Computed properties of Ca2Zn3Se3TeS (Cm)

This crystal was built from Mg2Zn3Se3Te2 (Cm; itself made from ZnSe by substitution) by replacing 50% of the Te by S in an ordered pattern, then replacing Mg by Ca.

The geometry is from HSE06 (420 eV cutoff) under symmetry constraints. Values from r2SCAN, the machine-learned potential PET-OMat-S and PBEsol follow a separate relaxation.

Computing times, on virtual CPUs of a shared AMD EPYC server
Method | k-points | One run
HSE06 | 7×7×7 | 79 s on 16 CPUs
PBEsol | 7×7×7 | 2.5 min on 1 CPU
r2SCAN | 7×7×7 | 2.9 min on 2 CPUs
PET-OMat-S | n/a | under 1 s on 1 CPU
One run is the wall time to compute the 10-atom cell from scratch, at fixed geometry with those k-points, plus any analysis of its bands, orbitals and charges, which differs between methods.

The cell's proportions changed by 33% as it relaxed. Spin-orbit coupling is left out of the properties listed below, though the crystal holds Te. The formation energy's elemental references include the S8 molecule.

Monoclinic, Cm (No. 8), with a = 15.474 Å, b = 4.188 Å, c = 11.015 Å, β = 133.3°
Ca 2a (0.2544, 0, 0.8691), 2a (0.8571, 0, 0.3007)
Zn 2a (0.0210, 0, 0.9884), 2a (0.3678, 0, 0.6010), 2a (0.5670, 0, 0.3471)
Se 2a (0.7660, 0, 0.4541), 2a (0.9696, 0, 0.1668), 2a (0.2114, 0, 0.0781)
S 2a (0.4260, 0, 0.8550)
Te 2a (0.5597, 0, 0.5897)

At 0 K, PBEsol finds no imaginary vibration at the zone centre.

Property | HSE06 | r2SCAN | PET-OMat-S | PBEsol
Band gap (eV) | 2.07 | 1.66 | n/a | 1.13
Formation energy (eV/atom) | −1.223 | −1.250 | −1.064 | −1.043
Volume per atom (Å³) | 25.98 | 25.59 | 26.38 | 24.82
Bulk modulus (GPa) | n/a | n/a | 37 | 44
Harmonic-mean electron mass (m_e) | n/a | 0.209 | n/a | 0.165
Harmonic-mean hole mass (m_e) | n/a | 0.46 | n/a | 0.37

In HSE06 the gap is direct.